Crystal record: Y6AuAg5 (P2/m)

The starting structure is a calculated one from the Alexandria database (agm006077807).

We optimised the atoms and lattice with plane-wave r2SCAN in our DFT code, keeping the symmetry. We then ran the hybrid HSE06 (our DFT code) on the result. For comparison we relaxed it with PBEsol (our DFT code) and the machine-learned potential PET-OMat-S.

Computing times, on virtual CPUs of a shared AMD EPYC server
Method | k-points | One run
r2SCAN (our DFT code) | 7×4×4 | 1.8 min on 1 CPU
r2SCAN (VASP) | 7×4×4 | not given
PBEsol (our DFT code) | 7×4×4 | 75 s on 1 CPU
HSE06 (our DFT code) | 7×4×4 | 97 s on 8 CPUs
PET-OMat-S | n/a | under 1 s on 1 CPU
One run is the wall time to compute the 12-atom cell from scratch, at fixed geometry with those k-points, plus any analysis of its bands, orbitals and charges, which differs between methods.

To within 0.02 Å, the relaxed crystal has the higher symmetry Cmmm. In a test of crystals so near a higher symmetry, about one in twenty had stopped over 1 meV per atom short of its minimum. HSE06 tends to make a metal's bands too wide and its moments too large, so a GGA is often nearer to measurement. The density of states is a broadened average over interpolated bands, and can be 20% or more from the value at the Fermi level itself.

The crystal is monoclinic (P2/m). Its primitive cell in extended XYZ format, in Å:
12
Lattice="5.1302 -0.0004 0 0 0 7.1769 -2.5646 -7.7074 0" pbc="T T T"
Y 0 0 1.822
Y 0 0 5.355
Y 2.565 -2.54 1.8
Y 0.001 -5.168 5.377
Y 0.001 -5.168 1.8
Y 2.565 -2.54 5.377
Ag 2.565 0 0
Ag 2.566 -5.146 0
Ag 0 -2.561 0
Ag 2.568 -5.061 3.588
Ag -0.002 -2.647 3.588
Au 2.565 0 3.588

Property | r2SCAN | HSE06 | PBEsol | PET-OMat-S
Formation energy (eV/atom) | −0.449 | n/a | −0.440 | −0.443
Volume per atom (Å³) | 23.65 | n/a | 22.86 | 24.03
Bulk modulus (GPa) | n/a | n/a | 79 | 66
Density of states within 0.4 eV of E_F (states/eV per atom) | 0.65 | 0.53 | 0.78 | n/a
Shear modulus (GPa) | n/a | n/a | 31 | 27
Debye temperature from elasticity (K) | n/a | n/a | 238 | 223
Highest phonon at Γ (cm⁻¹) | n/a | n/a | 163 | 148

It has no band gap in r2SCAN. It has none in HSE06 either.

At 0 K, PBEsol finds no imaginary vibration at the zone centre.